Relaxed structures: AlNbO4

Films of AlNbO4 with (001) faces were cut to different thicknesses. Each has the bulk's composition, and bare surfaces. Indices refer to the conventional cell of the ordered crystal (C2/m). The in-plane lattice was held at the bulk's, and all atoms relaxed.

The (001) surface of AlNbO4 (C2/m), 6.2 Å film, relaxed in PBEsol (Quantum ESPRESSO):
12
Lattice="3.7694 0 0 -1.8847 6.0805 0 0 0 17.4763" pbc="T T F"
O 0 0.939 6.439
O 1.885 3.166 6.6
O 0 4.728 6.631
Al 0 2.744 6.852
Nb 1.885 5.254 7.024
O 0 2.681 8.671
O 1.885 5.378 8.806
Nb 0 2.805 10.452
Al 1.885 5.315 10.624
O 1.885 3.331 10.845
O 0 4.894 10.877
O 0 1.04 11.037

The (001) surface of AlNbO4 (C2/m), 12.3 Å film, relaxed in PBEsol (Quantum ESPRESSO):
24
Lattice="3.7694 0 0 -1.8847 6.0805 0 0 0 23.6411" pbc="T T F"
O 0 0.934 6.438
O 1.885 3.19 6.55
O 0 4.742 6.682
Al 0 2.753 6.805
Nb 1.885 5.266 7.066
O 0 2.659 8.612
O 1.885 5.393 8.855
Nb 0 2.798 10.396
O 1.885 3.312 10.581
Al 1.885 5.253 10.707
O 0 4.902 10.938
O 0 1.01 10.973
O 0 2.947 12.668
O 1.885 5.136 12.703
Al 0 4.785 12.934
O 1.885 0.645 13.06
Nb 0 1.16 13.245
O 0 4.645 14.786
O 0 1.298 15.03
Nb 0 4.772 16.576
Al 0 1.204 16.836
O 1.885 5.296 16.959
O 1.885 0.768 17.091
O 0 3.024 17.203

The (001) surface of AlNbO4 (C2/m), 18.5 Å film, relaxed in PBEsol (Quantum ESPRESSO):
36
Lattice="3.7694 0 0 -1.8847 6.0805 0 0 0 29.8058" pbc="T T F"
O 0 0.929 6.435
O 1.885 3.184 6.551
O 0 4.737 6.681
Al 0 2.748 6.806
Nb 1.885 5.261 7.063
O 0 2.653 8.613
O 1.885 5.392 8.852
Nb 0 2.791 10.398
O 1.885 3.312 10.582
Al 1.885 5.255 10.703
O 0 4.903 10.935
O 0 1.009 10.976
O 0 2.943 12.668
O 1.885 5.145 12.695
Al 0 4.788 12.908
O 1.885 0.652 13.072
Nb 0 1.164 13.269
O 0 4.634 14.747
O 0 1.302 15.058
Nb 0 4.772 16.537
O 1.885 5.284 16.734
Al 0 1.148 16.897
O 1.885 0.791 17.111
O 0 2.993 17.138
O 0 4.927 18.83
O 0 1.033 18.871
Al 1.885 0.681 19.103
O 1.885 2.624 19.224
Nb 0 3.145 19.408
O 1.885 0.544 20.953
O 0 3.284 21.193
Nb 1.885 0.675 22.742
Al 0 3.188 23
O 0 1.199 23.125
O 1.885 2.752 23.255
O 0 5.007 23.37
